Crystal record: Ba3MnNb2O9 (P-3m1)

The starting structure is Crystallography Open Database 1528696.

VASP relaxed the atoms and the lattice in PBE+U, with PBE PAW potentials (O, Mn_pv, Nb_pv, Ba_sv_GW), a 520 eV cutoff, Gaussian smearing of 0.05 eV, U = 3.9 eV on Mn d and 5×5×3 k-points along the computed cell's own vectors. r2SCAN was run once at that geometry, with no U, from the same starting spins. The spins are collinear and spin–orbit coupling is left out, so no moment has an orbital part. An atom's moment is the part within a sphere round it, so the atoms' moments needn't add up to the cell's. In a test, such moments on V to Ni lay typically 0.2 to 0.4 μB from measured ordered moments.

Computing times, on virtual CPUs of a shared Intel Xeon server
Method | k-points | Work | Runs | Total CPU time
PBE+U (VASP) | 5×5×3 | 1 cell of 15 atoms, relaxed | 2 | 13 min
r2SCAN (VASP) | 5×5×3 | 1 cell of 15 atoms, fixed geometry | 1 | 18 min
A total includes any relaxation, mostly from another method's geometry, and further runs for band edges, spin states, other properties or references, whose cells and meshes can differ.

The PBE+U formation energy is against the pure elements, each relaxed by the same method but with no U on Mn. It includes the fitted corrections of Wang et al. (2021) that the Materials Project uses: −0.687 eV for each O and −1.668 eV for each Mn. In a test on known compounds, such values lay typically 0.05 eV per atom from measured enthalpies, and over 0.18 in one case of ten. It doesn't show whether the crystal is stable against other compounds.

The crystal is trigonal (P-3m1). Its 15-atom cell in fractional coordinates:
a, b, c = 5.894, 5.894, 7.247 Å; α, β, γ = 90°, 90°, 120°
O 0.5 0 0
O 0 0.5 0
O 0.5 0.5 0
O 0.1731 0.3461 0.3218
O 0.6539 0.8269 0.3218
O 0.1731 0.8269 0.3218
O 0.3461 0.1731 0.6782
O 0.8269 0.6539 0.6782
O 0.8269 0.1731 0.6782
Mn 0 0 0.5
Nb 0.3333 0.6667 0.1754
Nb 0.6667 0.3333 0.8246
Ba 0 0 0
Ba 0.3333 0.6667 0.6678
Ba 0.6667 0.3333 0.3322

Spin moments in μB, in the same order of atoms:
PBE+U: 0.00 0.00 0.00 0.02 0.02 0.02 0.02 0.02 0.02 4.59 0.05 0.05 0.00 0.00 0.00
r2SCAN: 0.00 0.00 0.00 0.02 0.02 0.02 0.02 0.02 0.02 4.49 0.07 0.07 0.00 0.00 0.00

Property | Method and value
Net spin moment of the 15-atom cell | PBE+U gives 5.00 μB, r2SCAN gives 5.00 μB
Formation energy | PBE+U gives −3.157 eV/atom
Volume | PBE+U gives 14.54 Å³ per atom

In PBE+U the state given has parallel spins, and a gap at the computed k-points. Its spins started with sizes of 5 μB on Mn and 0.6 μB on Nb. The crystal was relaxed from a start with parallel spins. No other order was tried, so the true one is left open. The relaxation kept the symmetry of the atoms and their starting spins. Any distortions of under 0.02 Å were then averaged out.

The measured lattice constant a is 5.804 Å at 2 K (Jiao et al., 2022; one of 2 reports), while PBE+U gives 5.894 Å. The measured lattice constant c is 7.133 Å at 2 K (Jiao et al., 2022; one of 2 reports), while PBE+U gives 7.247 Å. The measured ordered moment of Mn is 4.91 μB at 2 K (Jiao et al., 2022; it includes the orbital moment), while PBE+U gives 4.59 μB. The measured saturation moment per atom is 0.3267 μB at 2 K (Lee et al., 2014; it includes the orbital moment), while PBE+U gives 0.33 μB.